Relaxed structures: WSTe

Sheets with different numbers of (0001) layers were taken from layered WSTe, stacked as in the bulk. Indices refer to the conventional cell of the ordered crystal (P-3m1). Each sheet stands free in vacuum, and its atoms and in-plane lattice relaxed.

WSTe (P-3m1), relaxed in rev-vdW-DF2 (Quantum ESPRESSO):
{"group": "P-3m1", "cell": {"a": 3.354, "c": 13.318}, "sites": [["S", "2d", "1/3", "2/3", 0.8867], ["Te", "2d", "1/3", "2/3", 0.6306], ["W", "2d", "1/3", "2/3", 0.2248]]}

A sheet of WSTe (P-3m1), 1 layer, relaxed in rev-vdW-DF2 (Quantum ESPRESSO):
3
Lattice="3.3524 0 0 -1.6762 2.9033 0 0 0 16.4062" pbc="T T F"
S 0 1.936 6.5
W 1.676 0.968 7.985
Te 0 1.936 9.909

A sheet of WSTe (P-3m1), 2 layers, relaxed in rev-vdW-DF2 (Quantum ESPRESSO):
6
Lattice="3.3521 0 0 -1.6761 2.903 0 0 0 23.2844" pbc="T T F"
S 0 1.935 6.474
W 1.676 0.968 7.959
Te 0 1.935 9.887
Te 1.676 0.968 13.397
W 0 1.935 15.325
S 1.676 0.968 16.811

A sheet of WSTe (P-3m1), 3 layers, relaxed in rev-vdW-DF2 (Quantum ESPRESSO):
9
Lattice="3.3532 0 0 -1.6766 2.9039 0 0 0 29.7108" pbc="T T F"
S 0 1.936 6.462
W 1.677 0.968 7.948
Te 0 1.936 9.875
Te 1.677 0.968 13.378
W 0 1.936 15.305
S 1.677 0.968 16.792
S 0 1.936 19.835
W 1.677 0.968 21.322
Te 0 1.936 23.245
